Relaxed structures: HfWVC3

In HfWVC3, every V atom was replaced by Ti, Nb or Mo. Each began in the structure of HfWVC3, and the atoms and the lattice relaxed within its symmetry.

HfWVC3 (P3m1), relaxed in PBEsol:
{"group": "P3m1", "cell": {"a": 3.093, "c": 7.49}, "sites": [["C", "1a", 0, 0, 0.0092], ["C", "1b", "1/3", "2/3", 0.6795], ["C", "1c", "2/3", "1/3", 0.314], ["Hf", "1a", 0, 0, 0.4928], ["V", "1b", "1/3", "2/3", 0.1572], ["W", "1c", "2/3", "1/3", 0.8473]]}

HfWTiC3 (P3m1), relaxed in r2SCAN:
{"group": "P3m1", "cell": {"a": 3.14, "c": 7.674}, "sites": [["C", "1a", 0, 0, 0.0001], ["C", "1b", "1/3", "2/3", 0.6791], ["C", "1c", "2/3", "1/3", 0.3233], ["Hf", "1a", 0, 0, 0.4973], ["Ti", "1b", "1/3", "2/3", 0.1584], ["W", "1c", "2/3", "1/3", 0.8417]]}

HfWNbC3 (P3m1), relaxed in PBEsol:
{"group": "P3m1", "cell": {"a": 3.154, "c": 7.71}, "sites": [["C", "1a", 0, 0, 0.9927], ["C", "1b", "1/3", "2/3", 0.6795], ["C", "1c", "2/3", "1/3", 0.3275], ["Hf", "1a", 0, 0, 0.5026], ["Nb", "1b", "1/3", "2/3", 0.1589], ["W", "1c", "2/3", "1/3", 0.8388]]}

HfWMoC3 (P3m1), unstable to distortion according to a learned potential, relaxed in r2SCAN:
{"group": "P3m1", "cell": {"a": 3.137, "c": 7.72}, "sites": [["C", "1a", 0, 0, 0.9964], ["C", "1b", "1/3", "2/3", 0.6788], ["C", "1c", "2/3", "1/3", 0.323], ["Hf", "1a", 0, 0, 0.4994], ["Mo", "1b", "1/3", "2/3", 0.1631], ["W", "1c", "2/3", "1/3", 0.8391]]}

HfWTiC3 (P3m1), held on the lattice of HfWVC3, relaxed in PBEsol:
{"group": "P3m1", "cell": {"a": 3.093, "c": 7.491}, "sites": [["C", "1a", 0, 0, 0.0019], ["C", "1b", "1/3", "2/3", 0.6787], ["C", "1c", "2/3", "1/3", 0.3216], ["Hf", "1a", 0, 0, 0.4971], ["Ti", "1b", "1/3", "2/3", 0.1589], ["W", "1c", "2/3", "1/3", 0.8419]]}

HfWTiC3 (P3m1), held on the lattice of HfWVC3, relaxed in r2SCAN:
{"group": "P3m1", "cell": {"a": 3.124, "c": 7.488}, "sites": [["C", "1a", 0, 0, 0.0012], ["C", "1b", "1/3", "2/3", 0.6786], ["C", "1c", "2/3", "1/3", 0.3228], ["Hf", "1a", 0, 0, 0.4971], ["Ti", "1b", "1/3", "2/3", 0.1582], ["W", "1c", "2/3", "1/3", 0.8421]]}
